Relaxed structures: GeO2

In strained GeO2, one O atom in 16 was replaced by N, F or P. All runs used one cell of 24 atoms, in which the atoms and the lattice normal to the strained plane relaxed.

N substituting for O in GeO2 (P42/mnm), under -2% of biaxial strain in the (001) plane, 1 in 16, spin-polarized, relaxed in PBEsol (Quantum ESPRESSO):
{"group": "Imm2", "cell": {"a": 6.14, "b": 11.755, "c": 6.14}, "sites": [["Ge", "2a", 0, 0, 0.0034], ["Ge", "2b", 0, 0.5, 0.9985], ["Ge", "4d", 0, 0.1259, 0.4999], ["Ge", "4d", 0, 0.25, 0.9996], ["Ge", "4d", 0, 0.3749, 0.5002], ["N", "2a", 0, 0, 0.6969], ["O", "2a", 0, 0, 0.302], ["O", "2b", 0, 0.5, 0.3047], ["O", "2b", 0, 0.5, 0.694], ["O", "4d", 0, 0.2501, 0.305], ["O", "4d", 0, 0.2512, 0.695], ["O", "8e", 0.1943, 0.3753, 0.9996], ["O", "8e", 0.1957, 0.126, 0.0007]]}

F substituting for O in GeO2 (P42/mnm), under -2% of biaxial strain in the (001) plane, 1 in 16, relaxed in PBEsol (Quantum ESPRESSO):
{"group": "Imm2", "cell": {"a": 6.14, "b": 11.992, "c": 6.14}, "sites": [["F", "2a", 0, 0, 0.7053], ["Ge", "2a", 0, 0, 0.023], ["Ge", "2b", 0, 0.5, 0.9996], ["Ge", "4d", 0, 0.1341, 0.4867], ["Ge", "4d", 0, 0.2501, 0.9953], ["Ge", "4d", 0, 0.3777, 0.4995], ["O", "2a", 0, 0, 0.3199], ["O", "2b", 0, 0.5, 0.3038], ["O", "2b", 0, 0.5, 0.6956], ["O", "4d", 0, 0.2521, 0.6924], ["O", "4d", 0, 0.2543, 0.2998], ["O", "8e", 0.1937, 0.1236, 0.0005], ["O", "8e", 0.1974, 0.3754, 0.0008]]}

P substituting for O in GeO2 (P42/mnm), under -2% of biaxial strain in the (001) plane, 1 in 16, spin-polarized, relaxed in PBEsol (Quantum ESPRESSO):
24
Lattice="-4.3419 4.3419 0 4.3419 4.3419 0 0 -4.3419 -6.1238" pbc="T T T"
O 0.881 -0.846 -4.617
O -0.711 0.881 -4.566
Ge 2.101 2.236 -4.565
O 3.37 0.875 -4.49
Ge -2.141 2.159 -4.477
O 0.817 3.505 -4.489
Ge 0.051 -0.014 -3.104
O 1.315 1.344 -3.097
O 3.025 3.043 -3.088
O -3.027 1.344 -3.032
O -1.317 3.043 -3.04
Ge 0.051 4.328 -3.024
Ge 2.201 2.159 -1.651
O -0.972 0.875 -1.638
Ge -2.241 2.236 -1.563
O -3.525 3.505 -1.639
O -0.711 5.223 -1.562
O 0.881 3.496 -1.511
O -1.315 3.039 -0.002
Ge 0.065 4.345 -0.002
Ge 3.805 4.507 -0.002
P -2.873 5.201 -0.002
O 1.395 5.671 -0.002
O -1.336 7.315 -0.002
